Cubic NaBaPbNbO6 from first principles

This crystal was modelled from NaSrSnNbO6 (F-43m) by replacing Sn by Pb, then replacing Sr by Ba.

Method
VASP relaxed the cell in HSE06, with PBE PAW potentials (O, Na_pv, Nb_sv, Ba_sv_GW, Pb_d), a 520 eV cutoff, Gaussian smearing of 0.02 eV, 25% exact exchange screened at 0.2 1/Å, and energies, forces and stresses corrected to twice the k-points along each axis by r2SCAN's change. A copy was also relaxed with r2SCAN (VASP) and the machine-learned potential MACE-MPA-0.

Computing times, on virtual CPUs of a shared Intel Xeon server
Method | k-points | One run
HSE06 (VASP) | 3×3×3 | not given
r2SCAN (VASP) | 5×5×5 | not given
TPSS (VASP) | 5×5×5 | not given
TASK (GPAW) | 5×5×5 | 6.2 min on 2 CPUs
DD-RSH-CAM (VASP) | 3×3×3 | not given
HSE06+BSE (VASP) | 6×6×6 | not given
MACE-MPA-0 | n/a | under 1 s on 1 CPU
One run is the wall time to compute the 10-atom cell from scratch, at fixed geometry with those k-points, plus any analysis of its bands, orbitals and charges, which differs between methods. One run of DD-RSH-CAM (VASP) leaves out the run for its permittivity. Semilocal runs correct the energies, forces and stresses of HSE06 (VASP) for a coarse k-mesh, and a single run's time leaves them out. The time of a method with +BSE in its name includes its semilocal bands and screening, but not the run whose gap it borrows.

A machine-learned potential finds that this structure, once disturbed, distorts and gains at least 12 meV per atom. Spin-orbit coupling is left out of the properties listed below, though the crystal holds Pb. The HSE06 k-mesh is coarse, which can put its gap about 0.05 eV off.

Structure
The crystal is cubic (F-43m). Its primitive cell in extended XYZ format, in Å:
10
Lattice="0 4.1075 4.1075 4.1075 0 4.1075 4.1075 4.1075 0" pbc="T T T"
O 0.084 2.054 2.054
O 2.054 2.054 4.023
O 4.023 2.054 2.054
O 2.054 2.054 0.084
O 2.054 0.084 2.054
O 2.054 4.023 2.054
Na 0 0 0
Ba 4.107 4.107 4.107
Nb 2.054 2.054 2.054
Pb 6.161 6.161 6.161

Stability
At 0 K, PBEsol in the program VASP finds it unstable, with imaginary vibration at the zone centre (down to 110i cm⁻¹).

Properties
Method | Band gap (eV) | Formation energy (eV/atom) | Volume per atom (Å³) | Bulk modulus (GPa)
HSE06 | 3.18 | −2.165 | 13.86 | n/a
r2SCAN | 1.97 | −2.339 | 14.08 | n/a
MACE-MPA-0 | n/a | −2.190 | 14.78 | 129

In HSE06 the gap is nearly direct; the valence edge is mainly O p. The hybrid DD-RSH-CAM in the program VASP disagrees on the band gap, giving 4.08 eV. Excitons were added by the Bethe-Salpeter equation (HSE06+BSE, in VASP), on r2SCAN bands moved rigidly to the gap of HSE06. The equation's k-mesh and limited bands can put its refractive index 5% off, or 10% near the absorption edge. HSE06's gap is often 1 to 3 eV too narrow in a wide-gap crystal, and about 1 eV in a thin film, which puts the excitons too low by as much, and an index up to 15% too high. In HSE06+BSE, the mean refractive index at 589 nm is 2.32.